HfZr2Fe6Al3 (Immm)

HfZr2Fe6Al3 was modelled from HfFe2Al (Fm-3m) by replacing 66.7% of the Hf by Zr in an ordered pattern.

Our DFT code relaxed the cell in PBEsol, with our DFT code's soft PAW datasets, plane waves to 420 eV, Gaussian smearing of 0.1 eV. A copy was also relaxed with the machine-learned potential MACE-MPA-0 and r2SCAN (our DFT code).

Computing times, on virtual CPUs of a shared AMD EPYC server
Method | k-points | One run
PBEsol (our DFT code) | 7×7×7 | 2 min on 2 CPUs
OFR2 (VASP) | 7×7×7 | not given
r2SCAN (our DFT code) | 7×7×7 | 2.3 min on 2 CPUs
MACE-MPA-0 | n/a | under 1 s on 1 CPU
PBEsol+DMFT (w2dynamics) | 8×8×8 | not given
One run is the wall time to compute the 12-atom cell from scratch, at fixed geometry with those k-points, plus any analysis of its bands, orbitals and charges, which differs between methods. DMFT's k-points and times are for primitive cells, which can have fewer atoms, and one run covers its bands and all the iterations of its loop.

The density of states is a broadened average over interpolated bands, and can be 20% or more from the value at the Fermi level itself. Bulk HfZr2Fe6Al3 was computed with parallel spins. At its relaxed geometry under PBEsol, one antiparallel start ends within 15 meV per magnetic atom, so the true order is left open.

The crystal is orthorhombic, Immm (No. 71), with a = 4.221 Å, b = 5.970 Å, c = 12.661 Å. Its sites are Al 2b (1/2, 0, 0), 4j (0, 1/2, 0.1659); Fe 8l (0, 0.250, 0.3336), 4g (0, 0.250, 0); Zr 4i (0, 0, 0.1667); Hf 2c (0, 0, 1/2).

At 0 K, PBEsol finds no imaginary vibration at the zone centre, though r2SCAN finds it unstable, with imaginary vibration at the zone centre (down to 66i cm⁻¹).

Formation energy (eV/atom): PBEsol gives −0.371, MACE-MPA-0 gives −0.288
Spin moment per atom (μB): PBEsol gives 0.21, r2SCAN gives 1.05
Volume per atom (Å³): PBEsol gives 13.29, MACE-MPA-0 gives 13.97
Bulk modulus (GPa): PBEsol gives 181, MACE-MPA-0 gives 142
Density of states within 0.4 eV of E_F (states/eV per atom): PBEsol gives 1.02, r2SCAN gives 0.94

It has no band gap in PBEsol, and the states at the Fermi level are mainly Fe d. The hybrid HSE06 in our DFT code has no result, as its electronic state failed the program's own checks. The hybrid HSEsol in our DFT code has no result, as its electronic state failed the program's own checks. Dynamical mean-field theory (PBEsol+DMFT in w2dynamics; U = 6.6 eV and J = 0.82 eV on Fe d) describes the paramagnet at 600 K. Such results depend on U and J. The paramagnet is a Fermi liquid. It has a mass enhancement of 1.6 and no large unscreened d moment.